TaNb6Co6 (R-3m)

The starting structure is a calculated one from the Open Quantum Materials Database.

Structure relaxed by PBEsol in our DFT code. Also run on that structure: the hybrid HSE06 (our DFT code). Relaxed separately: the machine-learned potential PET-OMat-S.

Computing times, on virtual CPUs of a shared AMD EPYC server
Method | k-points | One run
PBEsol (our DFT code) | 8×8×8 | 74 s on 1 CPU
MS-PBEl (VASP) | 8×8×8 | not given
r2SCAN (our DFT code) | 8×8×8 | 68 s on 1 CPU
HSE06 (our DFT code) | 8×8×8 | 84 s on 16 CPUs
PET-OMat-S | n/a | under 1 s on 1 CPU
One run is the wall time to compute the 13-atom cell from scratch, at fixed geometry with those k-points, plus any analysis of its bands, orbitals and charges, which differs between methods.

The properties listed below are for a state with no moment on Co. HSE06 tends to make a metal's bands too wide and its moments too large, so a GGA is often nearer to measurement. The density of states is a broadened average over interpolated bands, and can be 20% or more from the value at the Fermi level itself.

The crystal is trigonal (R-3m). Its primitive cell in POSCAR format:
TaNb6Co6
1.0
-2.4607 4.2621 0
2.4607 4.2621 0
-2.4607 -1.4207 -8.5869
Co Nb Ta
6 6 1
Direct
0.4198 0.6725 0.7648
0.5802 0.3275 0.2352
0.9077 0.6725 0.7648
0.0923 0.3275 0.2352
0.9077 0.1846 0.7648
0.0923 0.8154 0.2352
0.1662 0.6676 0.5014
0.8338 0.3324 0.4986
0.3468 0.3064 0.9595
0.6532 0.6936 0.0405
0.4502 0.0997 0.6495
0.5498 0.9003 0.3505
0 0 0

Formation energy (eV/atom): PBEsol gives −0.236, PET-OMat-S gives −0.195
Volume per atom (Å³): PBEsol gives 13.85, PET-OMat-S gives 14.44
Bulk modulus (GPa): PBEsol gives 234, PET-OMat-S gives 189
Density of states within 0.4 eV of E_F (states/eV per atom): PBEsol gives 1.06, HSE06 gives 0.71
Shear modulus (GPa): PBEsol gives 108, PET-OMat-S gives 82
Debye temperature from elasticity (K): PBEsol gives 454, PET-OMat-S gives 398

It has no band gap in PBEsol, and the states at the Fermi level are mainly Nb d and Co d. It has none in HSE06 either.

At 0 K, PBEsol finds no imaginary vibration at the zone centre.